Relaxed structures: In5P3As2

A uniaxial stress strained In5P3As2 along [100]. Positive strain is tensile. Indices refer to the conventional cell of the ordered crystal (I-4m2). On the cubic axes of the simpler crystal in which P and As aren't told apart, [100] is of the type <110>. The atoms and the rest of the lattice relaxed, so that the only stress is the imposed one.

In5P3As2 (I-4m2), -1% uniaxial strain along [100], relaxed in PBE (VASP):
{"group": "Imm2", "cell": {"a": 4.238, "b": 4.283, "c": 30.363}, "sites": [["As", "2b", 0, 0.5, 0.6491], ["As", "2b", 0, 0.5, 0.8506], ["In", "2a", 0, 0, 0.0002], ["In", "2a", 0, 0, 0.2015], ["In", "2a", 0, 0, 0.403], ["In", "2a", 0, 0, 0.5973], ["In", "2a", 0, 0, 0.7989], ["P", "2b", 0, 0.5, 0.0484], ["P", "2b", 0, 0.5, 0.2498], ["P", "2b", 0, 0.5, 0.4513]]}

In5P3As2 (I-4m2), -0.5% uniaxial strain along [100], relaxed in PBE (VASP):
{"group": "Imm2", "cell": {"a": 4.26, "b": 4.282, "c": 30.284}, "sites": [["As", "2b", 0, 0.5, 0.6491], ["As", "2b", 0, 0.5, 0.8507], ["In", "2a", 0, 0, 0.0001], ["In", "2a", 0, 0, 0.2014], ["In", "2a", 0, 0, 0.403], ["In", "2a", 0, 0, 0.5972], ["In", "2a", 0, 0, 0.7988], ["P", "2b", 0, 0.5, 0.0485], ["P", "2b", 0, 0.5, 0.2499], ["P", "2b", 0, 0.5, 0.4514]]}

In5P3As2 (I-4m2), +0.5% uniaxial strain along [100], relaxed in PBE (VASP):
{"group": "Imm2", "cell": {"a": 4.281, "b": 4.303, "c": 30.131}, "sites": [["As", "2b", 0, 0.5, 0.6491], ["As", "2b", 0, 0.5, 0.8507], ["In", "2a", 0, 0, 0.0001], ["In", "2a", 0, 0, 0.2014], ["In", "2a", 0, 0, 0.403], ["In", "2a", 0, 0, 0.5972], ["In", "2a", 0, 0, 0.7988], ["P", "2b", 0, 0.5, 0.0484], ["P", "2b", 0, 0.5, 0.2499], ["P", "2b", 0, 0.5, 0.4514]]}

In5P3As2 (I-4m2), +1% uniaxial strain along [100], relaxed in PBE (VASP):
{"group": "Imm2", "cell": {"a": 4.281, "b": 4.324, "c": 30.051}, "sites": [["As", "2a", 0, 0, 0.649], ["As", "2a", 0, 0, 0.8506], ["In", "2b", 0, 0.5, 0.0002], ["In", "2b", 0, 0.5, 0.2015], ["In", "2b", 0, 0.5, 0.4031], ["In", "2b", 0, 0.5, 0.5973], ["In", "2b", 0, 0.5, 0.7988], ["P", "2a", 0, 0, 0.0484], ["P", "2a", 0, 0, 0.2498], ["P", "2a", 0, 0, 0.4513]]}

In5P3As2 (I-4m2), +1% uniaxial strain along [100], other dimensions held, relaxed in PBE (VASP):
{"group": "Imm2", "cell": {"a": 4.281, "b": 4.324, "c": 30.207}, "sites": [["As", "2a", 0, 0, 0.6491], ["As", "2a", 0, 0, 0.8506], ["In", "2b", 0, 0.5, 0.0001], ["In", "2b", 0, 0.5, 0.2015], ["In", "2b", 0, 0.5, 0.403], ["In", "2b", 0, 0.5, 0.5973], ["In", "2b", 0, 0.5, 0.7988], ["P", "2a", 0, 0, 0.0484], ["P", "2a", 0, 0, 0.2499], ["P", "2a", 0, 0, 0.4513]]}
